Tetragonal AgAs2 from first principles

This crystal was derived from CuAs2 (Pnnm) by replacing Cu by Ag, then relaxing it anew from a structure of space group I4/mcm.

The geometry is from PBE (VASP, 450 eV cutoff) under symmetry constraints. Values from the machine-learned potential MACE-MPA-0 follow a separate relaxation.

Computing times, on virtual CPUs of a shared server
Method | k-points | One run
PBE (VASP) | 9×9×9 | 96 s on 1 CPU
r2SCAN (VASP) | 9×9×9 | 3.6 min on 2 CPUs
MACE-MPA-0 | n/a | under 1 s on 1 CPU
One run is the wall time to compute the 6-atom cell from scratch, at fixed geometry with those k-points, plus any analysis of its bands, orbitals and charges, which differs between methods.

A machine-learned potential finds that this structure, once disturbed, distorts and gains at least 138 meV per atom. The density of states is a broadened average over interpolated bands, and can be 20% or more from the value at the Fermi level itself.

The crystal is tetragonal (I4/mcm). Its primitive cell in POSCAR format:
AgAs2
1.0
-3.296 3.296 2.7644
3.296 -3.296 2.7644
3.296 3.296 -2.7644
Ag As
2 4
Direct
0.75 0.75 0
0.25 0.25 0
0.1312 0.6312 0.7624
0.6312 0.8688 0.5
0.3688 0.1312 0.5
0.8688 0.3688 0.2376

Method | Formation energy (eV/atom) | Volume per atom (Å³) | Density of states at E_F (states/eV per atom) | Highest phonon at Γ (cm⁻¹)
PBE | 0.270 | 20.02 | 0.38 | 227
MACE-MPA-0 | 0.277 | 19.77 | n/a | 202

It has no band gap in PBE, and the states at the Fermi level are mainly As p.

At 0 K, PBE finds it unstable, with imaginary vibration at the zone centre (down to 73i cm⁻¹). In PBE another structure, of space group Pnnm, lies 119 meV/atom lower.